Trigonal KTlBiH from first principles

This crystal was derived from CsInBiH (P3m1) by replacing Cs by K, then replacing In by Tl.

The geometry is from r2SCAN (VASP, 520 eV cutoff) under symmetry constraints. Values from the hybrid HSE06 (VASP) and PBEsol (GPAW) follow a separate relaxation.

Computing times, on virtual CPUs of a shared AMD EPYC server
Method | k-points | One run
r2SCAN (VASP) | 7×7×5 | not given
r2SCAN (GPAW) | 7×7×5 | 2.6 min on 2 CPUs
PBEsol (GPAW) | 7×7×5 | 44 s on 2 CPUs
r2SCAN+D3(BJ) (GPAW) | 7×7×5 | 2.2 min on 2 CPUs
r2SCAN50 (VASP) | 4×4×3 | not given
HSE06 (VASP) | 4×4×3 | not given
RPA@r2SCAN (VASP) | n/a | not given
One run is the wall time to compute the 4-atom cell from scratch, at fixed geometry with those k-points, plus any analysis of its bands, orbitals and charges, which differs between methods. Semilocal runs correct the energies, forces and stresses of r2SCAN50 (VASP) and HSE06 (VASP) for a coarse k-mesh, and a single run's time leaves them out. The RPA's time for a cell covers about twenty starts of its program, on the primitive cell and several k-meshes, which count as one run.

Property | r2SCAN | HSE06 | PBEsol
Formation energy (eV/atom) | −0.153 | −0.112 | −0.096
Volume per atom (Å³) | 30.04 | 30.63 | 28.88
Bulk modulus (GPa) | 18 | n/a | 18
Shear modulus (GPa) | 11 | n/a | 10
Debye temperature from elasticity (K) | 139 | n/a | 135
Highest TO phonon at Γ (cm⁻¹) | n/a | n/a | 1238

It has no band gap in r2SCAN. It has none in HSE06 either. VdW-DF2 in the program VASP disagrees on the volume per atom, giving 33.75 Å³.

At 0 K, PBEsol finds no imaginary vibration at the zone centre. The RPA's numerical error is about 5 meV per atom in a crystal with a clear gap and 15 in one without, or at times three times that, so it doesn't resolve smaller differences. In RPA@r2SCAN (VASP), at the r2SCAN geometry, this crystal's formation energy from the elements is −0.070 eV/atom.

data_KTlBiH
_symmetry_space_group_name_H-M 'P3m1'
_symmetry_Int_Tables_number 156
_cell_length_a 4.782
_cell_length_b 4.782
_cell_length_c 6.067
_cell_angle_alpha 90
_cell_angle_beta 90
_cell_angle_gamma 120
loop_
_atom_site_label
_atom_site_fract_x
_atom_site_fract_y
_atom_site_fract_z
H1 0.3333 0.6667 0.1048
Tl1 0.3333 0.6667 0.4156
K1 0 0 0.0182
Bi1 0.6667 0.3333 0.5968

K has 3 H at 2.81 Å.